Relaxed structures: In4Al2PSb5

In In4Al2PSb5, one Sb atom in 15 (site 1 of 5) was replaced by Se or Te. All runs used one cell of 36 atoms, in which the atoms and the lattice relaxed.

In4Al2PSb5 (P3m1), relaxed in PBEsol (VASP):
{"group": "P3m1", "cell": {"a": 4.429, "c": 22.002}, "sites": [["Al", "1c", "2/3", "1/3", 0.0178], ["Al", "1c", "2/3", "1/3", 0.3291], ["In", "1b", "1/3", "2/3", 0.1588], ["In", "1b", "1/3", "2/3", 0.496], ["In", "1b", "1/3", "2/3", 0.8479], ["In", "1c", "2/3", "1/3", 0.672], ["P", "1b", "1/3", "2/3", 0.0424], ["Sb", "1b", "1/3", "2/3", 0.3677], ["Sb", "1b", "1/3", "2/3", 0.7201], ["Sb", "1c", "2/3", "1/3", 0.2078], ["Sb", "1c", "2/3", "1/3", 0.5443], ["Sb", "1c", "2/3", "1/3", 0.896]]}

Se substituting for Sb (site 1 of 5) in In4Al2PSb5 (P3m1), 1 in 15, spin-polarized, relaxed in PBEsol (VASP):
{"group": "P31m", "cell": {"a": 7.674, "c": 21.884}, "sites": [["Al", "1a", 0, 0, 0.6769], ["Al", "1a", 0, 0, 0.9826], ["Al", "2b", "1/3", "2/3", 0.6697], ["Al", "2b", "1/3", "2/3", 0.9793], ["In", "1a", 0, 0, 0.3247], ["In", "2b", "1/3", "2/3", 0.329], ["In", "3c", 0, 0.3289, 0.5046], ["In", "3c", 0, 0.3305, 0.8419], ["In", "3c", 0, 0.3356, 0.1509], ["P", "3c", 0, 0.3278, 0.9576], ["Sb", "1a", 0, 0, 0.1046], ["Sb", "1a", 0, 0, 0.4538], ["Sb", "2b", "1/3", "2/3", 0.1016], ["Sb", "2b", "1/3", "2/3", 0.4582], ["Sb", "2b", "1/3", "2/3", 0.7912], ["Sb", "3c", 0, 0.3293, 0.6342], ["Sb", "3c", 0, 0.3363, 0.2797], ["Se", "1a", 0, 0, 0.7923]]}

Se substituting for Sb (site 1 of 5) in In4Al2PSb5 (P3m1), 1 in 15, spin-polarized, relaxed in r2SCAN (VASP):
{"group": "P31m", "cell": {"a": 7.715, "c": 21.979}, "sites": [["Al", "1a", 0, 0, 0.6767], ["Al", "1a", 0, 0, 0.9827], ["Al", "2b", "1/3", "2/3", 0.67], ["Al", "2b", "1/3", "2/3", 0.9797], ["In", "1a", 0, 0, 0.3252], ["In", "2b", "1/3", "2/3", 0.3288], ["In", "3c", 0, 0.3295, 0.5047], ["In", "3c", 0, 0.331, 0.8416], ["In", "3c", 0, 0.3352, 0.1508], ["P", "3c", 0, 0.3262, 0.9569], ["Sb", "1a", 0, 0, 0.1045], ["Sb", "1a", 0, 0, 0.4545], ["Sb", "2b", "1/3", "2/3", 0.1019], ["Sb", "2b", "1/3", "2/3", 0.4581], ["Sb", "2b", "1/3", "2/3", 0.7912], ["Sb", "3c", 0, 0.3295, 0.6345], ["Sb", "3c", 0, 0.3357, 0.2799], ["Se", "1a", 0, 0, 0.7914]]}

Te substituting for Sb (site 1 of 5) in In4Al2PSb5 (P3m1), 1 in 15, spin-polarized, relaxed in PBEsol (VASP):
{"group": "P31m", "cell": {"a": 7.71, "c": 21.953}, "sites": [["Al", "1a", 0, 0, 0.6687], ["Al", "1a", 0, 0, 0.982], ["Al", "2b", "1/3", "2/3", 0.6691], ["Al", "2b", "1/3", "2/3", 0.9818], ["In", "1a", 0, 0, 0.3263], ["In", "2b", "1/3", "2/3", 0.3273], ["In", "3c", 0, 0.3321, 0.5029], ["In", "3c", 0, 0.3336, 0.1513], ["In", "3c", 0, 0.3454, 0.8448], ["P", "3c", 0, 0.3316, 0.9596], ["Sb", "1a", 0, 0, 0.1041], ["Sb", "1a", 0, 0, 0.4551], ["Sb", "2b", "1/3", "2/3", 0.1038], ["Sb", "2b", "1/3", "2/3", 0.4563], ["Sb", "2b", "1/3", "2/3", 0.791], ["Sb", "3c", 0, 0.3332, 0.6323], ["Sb", "3c", 0, 0.334, 0.2799], ["Te", "1a", 0, 0, 0.793]]}

Te substituting for Sb (site 1 of 5) in In4Al2PSb5 (P3m1), 1 in 15, spin-polarized, relaxed in r2SCAN (VASP):
{"group": "P31m", "cell": {"a": 7.74, "c": 22.099}, "sites": [["Al", "1a", 0, 0, 0.6688], ["Al", "1a", 0, 0, 0.9826], ["Al", "2b", "1/3", "2/3", 0.6697], ["Al", "2b", "1/3", "2/3", 0.9826], ["In", "1a", 0, 0, 0.3264], ["In", "2b", "1/3", "2/3", 0.3273], ["In", "3c", 0, 0.3322, 0.503], ["In", "3c", 0, 0.3335, 0.1514], ["In", "3c", 0, 0.3459, 0.8445], ["P", "3c", 0, 0.3313, 0.9589], ["Sb", "1a", 0, 0, 0.1041], ["Sb", "1a", 0, 0, 0.4552], ["Sb", "2b", "1/3", "2/3", 0.104], ["Sb", "2b", "1/3", "2/3", 0.4562], ["Sb", "2b", "1/3", "2/3", 0.7907], ["Sb", "3c", 0, 0.3332, 0.6324], ["Sb", "3c", 0, 0.3339, 0.2798], ["Te", "1a", 0, 0, 0.7922]]}
